Relaxed structures: K2Pb2Ge2O7

In K2Pb2Ge2O7, a fraction x of the Pb atoms was replaced by Sr. Every composition used one cell of 13 atoms with 2 of these sites, and the atoms and the lattice relaxed.

K2Pb2Ge2O7 (P-3), relaxed in r2SCAN (VASP):
{"group": "P-3", "cell": {"a": 5.792, "c": 7.913}, "sites": [["Ge", "2c", 0, 0, 0.2258], ["K", "2d", "1/3", "2/3", 0.4247], ["O", "1a", 0, 0, 0], ["O", "6g", 0.1132, 0.3276, 0.7079], ["Pb", "2d", "1/3", "2/3", 0.8822]]}

K2Pb2Ge2O7 (P-3), relaxed in PBEsol (VASP):
{"group": "P-3", "cell": {"a": 5.765, "c": 7.968}, "sites": [["Ge", "2c", 0, 0, 0.2246], ["K", "2d", "1/3", "2/3", 0.4276], ["O", "1a", 0, 0, 0], ["O", "6g", 0.1027, 0.3277, 0.709], ["Pb", "2d", "1/3", "2/3", 0.8822]]}

K2Pb2Ge2O7 (P-3), relaxed in LDA (GPAW):
{"group": "P-3", "cell": {"a": 5.685, "c": 7.776}, "sites": [["Ge", "2c", 0, 0, 0.2295], ["K", "2d", "1/3", "2/3", 0.4278], ["O", "1a", 0, 0, 0], ["O", "6g", 0.1035, 0.3325, 0.704], ["Pb", "2d", "1/3", "2/3", 0.8823]]}

K2Pb2Ge2O7 (P-3), relaxed in mBEEF (VASP):
{"group": "P-3", "cell": {"a": 5.825, "c": 8.015}, "sites": [["Ge", "2c", 0, 0, 0.2218], ["K", "2d", "1/3", "2/3", 0.425], ["O", "1a", 0, 0, 0], ["O", "6g", 0.1096, 0.324, 0.7119], ["Pb", "2d", "1/3", "2/3", 0.8795]]}

K2SrPbGe2O7 (P3), unstable to distortion according to a learned potential, relaxed in PBEsol (VASP):
{"group": "P3", "cell": {"a": 5.777, "c": 8.087}, "sites": [["Ge", "1a", 0, 0, 0.2156], ["Ge", "1a", 0, 0, 0.7658], ["K", "1b", "1/3", "2/3", 0.4579], ["K", "1c", "2/3", "1/3", 0.5704], ["O", "1a", 0, 0, 0.9959], ["O", "3d", 0.0644, 0.3191, 0.7154], ["O", "3d", 0.32, 0.2556, 0.2787], ["Pb", "1c", "2/3", "1/3", 0.1218], ["Sr", "1b", "1/3", "2/3", 0.8903]]}

K2SrPbGe2O7 (P3), unstable to distortion according to a learned potential, relaxed in LDA (GPAW):
{"group": "P3", "cell": {"a": 5.684, "c": 7.912}, "sites": [["Ge", "1a", 0, 0, 0.2201], ["Ge", "1a", 0, 0, 0.7619], ["K", "1b", "1/3", "2/3", 0.4602], ["K", "1c", "2/3", "1/3", 0.5653], ["O", "1a", 0, 0, 0.9959], ["O", "3d", 0.0635, 0.3242, 0.7116], ["O", "3d", 0.325, 0.2614, 0.2824], ["Pb", "1c", "2/3", "1/3", 0.1206], ["Sr", "1b", "1/3", "2/3", 0.8939]]}

K2SrPbGe2O7 (P3), unstable to distortion according to a learned potential, relaxed in HSE06 (VASP):
{"group": "P3", "cell": {"a": 5.827, "c": 8.152}, "sites": [["Ge", "1a", 0, 0, 0.2129], ["Ge", "1a", 0, 0, 0.7693], ["K", "1b", "1/3", "2/3", 0.4564], ["K", "1c", "2/3", "1/3", 0.5746], ["O", "1a", 0, 0, 0.9962], ["O", "3d", 0.0647, 0.3142, 0.7181], ["O", "3d", 0.3171, 0.2472, 0.2751], ["Pb", "1c", "2/3", "1/3", 0.1247], ["Sr", "1b", "1/3", "2/3", 0.8863]]}

K2Sr2Ge2O7 (P-3), unstable to distortion according to a learned potential, relaxed in PBEsol (VASP):
{"group": "P-3", "cell": {"a": 5.812, "c": 8.033}, "sites": [["Ge", "2c", 0, 0, 0.2256], ["K", "2d", "1/3", "2/3", 0.4524], ["O", "1a", 0, 0, 0], ["O", "6g", 0.0335, 0.3097, 0.7277], ["Sr", "2d", "1/3", "2/3", 0.8874]]}

K2Sr2Ge2O7 (P-3), unstable to distortion according to a learned potential, relaxed in LDA (GPAW):
{"group": "P-3", "cell": {"a": 5.696, "c": 7.824}, "sites": [["Ge", "2c", 0, 0, 0.2305], ["K", "2d", "1/3", "2/3", 0.4605], ["O", "1a", 0, 0, 0], ["O", "6g", 0.0313, 0.3159, 0.7255], ["Sr", "2d", "1/3", "2/3", 0.8965]]}

K2Sr2Ge2O7 (P-3), unstable to distortion according to a learned potential, relaxed in mBEEF (VASP):
{"group": "P-3", "cell": {"a": 5.867, "c": 8.008}, "sites": [["Ge", "2c", 0, 0, 0.2241], ["K", "2d", "1/3", "2/3", 0.4526], ["O", "1a", 0, 0, 0], ["O", "6g", 0.0326, 0.3053, 0.7302], ["Sr", "2d", "1/3", "2/3", 0.8875]]}

K2Sr2Ge2O7 (P-3), unstable to distortion according to a learned potential, relaxed in HSE06 (VASP):
{"group": "P-3", "cell": {"a": 5.878, "c": 8.12}, "sites": [["Ge", "2c", 0, 0, 0.2217], ["K", "2d", "1/3", "2/3", 0.4466], ["O", "1a", 0, 0, 0], ["O", "6g", 0.033, 0.3037, 0.7308], ["Sr", "2d", "1/3", "2/3", 0.8808]]}
